Computed properties of MoWOF8 (Cm)

This crystal was built from W2OF8 (Cm) by replacing 50% of the W by Mo in an ordered pattern.

The geometry is from r2SCAN+rVV10 (our DFT code, 500 eV cutoff) under symmetry constraints. Single-point runs followed with the hybrid HSE06 (our DFT code). Values from rVV10 (our DFT code) follow a separate relaxation.

Computing times, on virtual CPUs of a shared AMD EPYC server
Method | k-points | One run
r2SCAN+rVV10 (our DFT code) | 6×6×5 | 1.8 min on 2 CPUs
rVV10 (our DFT code) | 6×6×5 | 98 s on 1 CPU
MS2 (VASP) | 6×6×5 | not given
TM (VASP) | 6×6×5 | not given
HISS (our DFT code) | 4×4×3 | 1.8 min on 2 CPUs
HSE06 (our DFT code) | 4×4×3 | 95 s on 2 CPUs
PBEsol+DMFT (w2dynamics) | 8×8×6 | not given
One run is the wall time to compute the 11-atom cell from scratch, at fixed geometry with those k-points, plus any analysis of its bands, orbitals and charges, which differs between methods. DMFT's k-points and times are for primitive cells, which can have fewer atoms, and one run covers its bands and all the iterations of its loop.

Spin-orbit coupling is left out of the properties listed below, though the crystal holds W. Bulk MoWOF8 was computed with parallel spins. At its relaxed geometry under rVV10, the lower of two antiparallel starts ends within 15 meV per magnetic atom, so the true order is left open.

The crystal is monoclinic, Cm (No. 8), with a = 5.750 Å, b = 8.709 Å, c = 6.544 Å, β = 91.4°. Its sites are O 2a (0.899, 0, 0.282); F 2a (0.692, 0, 0.823), 2a (0.471, 0, 0.460), 2a (0.319, 0, 0.087), 2a (0.080, 0, 0.682), 4b (0.452, 0.291, 0.976), 4b (0.286, 0.289, 0.557); Mo 2a (0.015, 0, 0.002); W 2a (0.779, 0, 0.527).

Property | Method and value
Band gap (eV) | r2SCAN+rVV10 gives 1.07, HSE06 gives 2.09, rVV10 gives 0.55
Formation energy (eV/atom) | r2SCAN+rVV10 gives −2.685, rVV10 gives −2.576
Spin moment per atom (μB) | r2SCAN+rVV10 gives 0.18, HSE06 gives 0.18, rVV10 gives 0.18
Volume per atom (Å³) | r2SCAN+rVV10 gives 14.89, rVV10 gives 15.45

In r2SCAN+rVV10 the valence edge is mainly Mo d and F p. The hybrid HISS in our DFT code disagrees on the band gap, giving 2.80 eV. Dynamical mean-field theory (PBEsol+DMFT in w2dynamics; U = 3.7 eV and J = 0.53 eV on Mo d; a static U of 12 eV on F p and 8 eV on O p) describes the paramagnet at 600 K. Such results depend on U and J, and a gap is typically 0.6 eV off. The paramagnet is an insulator, whose states are 74% Mo d just below the gap and 70% just above. It has a gap of about 0.7 eV and unscreened d moments of up to 1.7 μB.

At 0 K, r2SCAN+rVV10 finds no imaginary vibration at the zone centre, though rVV10 finds almost no stiffness against one strain. Its r2SCAN+rVV10 energy of mixing from W2OF8 and Mo2OF8 in the C2/m structure is −48 meV/atom.